Relaxed structures: WMoS2Te2

In WMoS2Te2, every Mo atom was replaced by Zr, Ta or Re. Each began in the structure of WMoS2Te2, and the atoms and the lattice relaxed within its symmetry.

WMoS2Te2 (Pm), relaxed in PBE+D3(BJ) (VASP):
{"group": "Pm", "cell": {"a": 6.075, "b": 3.245, "c": 13.33, "beta": 91.67}, "sites": [["Mo", "1a", 0.6639, 0, 0.4917], ["Mo", "1b", 0.0205, 0.5, 0.509], ["S", "1a", 0.9219, 0, 0.6296], ["S", "1b", 0.086, 0.5, 0.1406], ["S", "1b", 0.7263, 0.5, 0.9275], ["S", "1b", 0.7599, 0.5, 0.371], ["Te", "1a", 0.2281, 0, 0.854], ["Te", "1a", 0.2676, 0, 0.3786], ["Te", "1a", 0.5932, 0, 0.1406], ["Te", "1b", 0.4182, 0.5, 0.6215], ["W", "1a", 0.9676, 0, 0.0191], ["W", "1b", 0.3467, 0.5, 0.0076]]}

WReS2Te2 (Pm), unstable to distortion according to a learned potential, relaxed in PBE+D3(BJ) (VASP):
{"group": "Pm", "cell": {"a": 6.039, "b": 3.266, "c": 13.264, "beta": 91.6}, "sites": [["Re", "1a", 0.6614, 0, 0.493], ["Re", "1b", 0.0255, 0.5, 0.5069], ["S", "1a", 0.913, 0, 0.6279], ["S", "1b", 0.0843, 0.5, 0.1418], ["S", "1b", 0.7258, 0.5, 0.9272], ["S", "1b", 0.7723, 0.5, 0.3721], ["Te", "1a", 0.2274, 0, 0.8539], ["Te", "1a", 0.2689, 0, 0.3819], ["Te", "1a", 0.5908, 0, 0.1414], ["Te", "1b", 0.4195, 0.5, 0.6167], ["W", "1a", 0.966, 0, 0.0199], ["W", "1b", 0.3451, 0.5, 0.0079]]}

WZrS2Te2 (Pm), held on the lattice of WMoS2Te2, relaxed in PBE+D3(BJ) (VASP):
{"group": "Pm", "cell": {"a": 6.075, "b": 3.246, "c": 13.33, "beta": 91.69}, "sites": [["S", "1a", 0.9471, 0, 0.625], ["S", "1b", 0.06, 0.5, 0.1368], ["S", "1b", 0.7001, 0.5, 0.9242], ["S", "1b", 0.7855, 0.5, 0.3814], ["Te", "1a", 0.197, 0, 0.8514], ["Te", "1a", 0.2758, 0, 0.3486], ["Te", "1a", 0.5744, 0, 0.1356], ["Te", "1b", 0.4621, 0.5, 0.6605], ["W", "1a", 0.9424, 0, 0.0154], ["W", "1b", 0.3218, 0.5, 0.004], ["Zr", "1a", 0.6272, 0, 0.499], ["Zr", "1b", 0.1066, 0.5, 0.5086]]}
